Fe2Pd7Cu19 (P4mm)

The starting structure is that of PdCu3 (P4mm), with the Cu on one of its sites replaced by Fe.

VASP relaxed the atoms and the lattice in PBE, with PBE PAW potentials (Fe_pv, Cu, Pd), a 520 eV cutoff, Gaussian smearing of 0.1 eV and 7×7×1 k-points along the computed cell's own vectors. The spins are collinear and spin–orbit coupling is left out, so no moment has an orbital part. An atom's moment is the part within a sphere round it, so the atoms' moments needn't add up to the cell's. In a test, such moments on V to Ni lay typically 0.2 to 0.4 μB from measured ordered moments. In a test, a search of spin orders like the one below ended with antiparallel spins for three in four known antiferromagnets, and with parallel ones for seven in eight ferromagnets.

Computing times, on virtual CPUs of a shared Intel Xeon server
Method | k-points | Work | Runs | Total CPU time
PBE (VASP) | 7×7×1 | 1 cell of 28 atoms, relaxed | 3 | 4.2 h
A total includes any relaxation, mostly from another method's geometry, and further runs for band edges, spin states, other properties or references, whose cells and meshes can differ.

The PBE formation energy is against the pure elements, each relaxed by the same method, and has no fitted corrections. In a test on known compounds, such values lay typically 0.05 eV per atom from measured enthalpies, and over 0.18 in one case of ten. It doesn't show whether the crystal is stable against other compounds.

The crystal is tetragonal (P4mm). Its 28-atom cell in POSCAR format:
Fe2Pd7Cu19
1.0
3.7268 0 0
0 3.7268 0
0 0 26.0315
Fe Cu Pd
2 19 7
Direct
0.5 0 0.7839
0 0.5 0.7839
0.5 0.5 0.9986
0.5 0.5 0.2839
0 0.5 0.6398
0 0.5 0.9276
0.5 0 0.6398
0 0 0.5687
0.5 0 0.9276
0 0.5 0.3554
0.5 0 0.2126
0 0.5 0.4977
0.5 0 0.0698
0 0.5 0.0698
0 0 0.7116
0.5 0 0.3554
0 0.5 0.2126
0.5 0.5 0.1414
0 0 0.8563
0.5 0 0.4977
0.5 0.5 0.4266
0 0 0.4267
0 0 0.141
0.5 0.5 0.7121
0.5 0.5 0.8557
0.5 0.5 0.5688
0 0 0.9984
0 0 0.2842

Spin moments in μB, in the same order of atoms:
PBE: 2.89 2.89 0.00 0.00 0.00 0.00 0.00 0.00 0.00 0.01 0.00 0.01 0.01 0.01 0.06 0.01 0.00 0.00 0.05 0.01 0.00 0.01 0.01 0.17 0.17 0.01 0.01 0.02

Property | Method and value
Net spin moment of the 28-atom cell | PBE gives 6.34 μB
Formation energy | PBE gives −0.083 eV/atom
Volume | PBE gives 12.91 Å³ per atom

In PBE the state given has parallel spins, and no gap or one of under 0.1 eV. Its spins started with sizes of 3 μB on Fe. The crystal was first relaxed from a start with parallel spins, and one other pattern of signs was then tried at that geometry. The first state is the one given. The other had antiparallel spins that cancel, and lay 278 meV per atom of Fe above it. An order that wasn't tried may lie lower. The relaxation kept the symmetry of the atoms and their starting spins. Any distortions of under 0.02 Å were then averaged out.